Crystal record: KPbSb (P63mc)

The starting structure is a calculated one, made by putting other elements into a structure from the Materials Project or the Crystallography Open Database and relaxing it with the learned potential PET-OMat.

The geometry is from r2SCAN (our DFT code, 500 eV cutoff) under symmetry constraints. Single-point runs followed with the hybrid HSE06 (our DFT code). Values from PBEsol (our DFT code) follow a separate relaxation.

Computing times, on virtual CPUs of a shared AMD EPYC server
Method | k-points | One run
r2SCAN (our DFT code) | 7×7×2 | 34 s on 1 CPU
PBEsol (our DFT code) | 7×7×2 | 18 s on 1 CPU
MGGAC (VASP) | 7×7×2 | not given
LAK (VASP) | 7×7×2 | not given
r2SCANh (VASP) | 4×4×1 | not given
HSE06 (our DFT code) | 4×4×1 | 26 s on 1 CPU
One run is the wall time to compute the 6-atom cell from scratch, at fixed geometry with those k-points, plus any analysis of its bands, orbitals and charges, which differs between methods.

Spin-orbit coupling is left out of the properties listed below, though the crystal holds Pb and Sb. For the thermal conductivity, force constants were fitted to randomly displaced supercells, with k-meshes of their own, for the phonons' Boltzmann equation with three-phonon, four-phonon and isotope scattering. The crystal is perfect, ordered and at its 0 K volume, and conduction and scattering by electrons are left out. With r2SCAN or PBEsol, half of about 90 measured crystals came within a fifth and nine in ten within a factor of 2, not counting the softest and most anharmonic, for which no value is given. Heat that tunnels between modes is added, by Wigner's formula. A learned potential lacks long-range dipole forces, and is typically 10 to 25% from DFT.

Hexagonal, P63mc (No. 186), with a = 4.576 Å, c = 12.681 Å
K 2b (1/3, 2/3, 0.0017)
Sb 2b (1/3, 2/3, 0.3211)
Pb 2a (0, 0, 0.2074)

At 0 K, r2SCAN finds no imaginary vibration at the zone centre.

Band gap (eV): r2SCAN gives 0.54, HSE06 gives 0.64, PBEsol gives 0.25
Formation energy (eV/atom): r2SCAN gives −0.440, PBEsol gives −0.280
Volume per atom (Å³): r2SCAN gives 38.33, PBEsol gives 37.26
Mean lattice thermal conductivity at 300 K (W/(m K)): r2SCAN gives 1.38

In r2SCAN the gap is indirect; the valence edge is mainly Sb p. The machine-learned potential PET-MAD-S 1.6+D3(BJ) disagrees on the mean lattice thermal conductivity at 300 K, giving 1.86 W/(m K).